Relaxed structures: HfZr2MoO8

In HfZr2MoO8, every Mo atom was replaced by Si, Ge or Nb. Each began in the structure of HfZr2MoO8, and the atoms and the lattice relaxed within its symmetry.

HfZr2MoO8 (P-4m2), spin-polarized, relaxed in PBE (GPAW):
{"group": "P-4m2", "cell": {"a": 3.582, "c": 10.278}, "sites": [["Hf", "1a", 0, 0, 0], ["Mo", "1d", 0, 0, 0.5], ["O", "2g", 0, 0.5, 0.1054], ["O", "2g", 0, 0.5, 0.3613], ["O", "2g", 0, 0.5, 0.6042], ["O", "2g", 0, 0.5, 0.8529], ["Zr", "2f", 0.5, 0.5, 0.2531]]}

HfZr2GeO8 (P-4m2), unstable to distortion according to a learned potential, relaxed in PBE (GPAW):
{"group": "P-4m2", "cell": {"a": 3.546, "c": 10.71}, "sites": [["Ge", "1d", 0, 0, 0.5], ["Hf", "1a", 0, 0, 0], ["O", "2g", 0, 0.5, 0.0937], ["O", "2g", 0, 0.5, 0.3413], ["O", "2g", 0, 0.5, 0.5819], ["O", "2g", 0, 0.5, 0.8427], ["Zr", "2f", 0.5, 0.5, 0.2504]]}

HfZr2NbO8 (P-4m2), relaxed in PBE (GPAW):
{"group": "P-4m2", "cell": {"a": 3.596, "c": 10.406}, "sites": [["Hf", "1a", 0, 0, 0], ["Nb", "1d", 0, 0, 0.5], ["O", "2g", 0, 0.5, 0.0988], ["O", "2g", 0, 0.5, 0.3515], ["O", "2g", 0, 0.5, 0.5933], ["O", "2g", 0, 0.5, 0.8465], ["Zr", "2f", 0.5, 0.5, 0.2524]]}
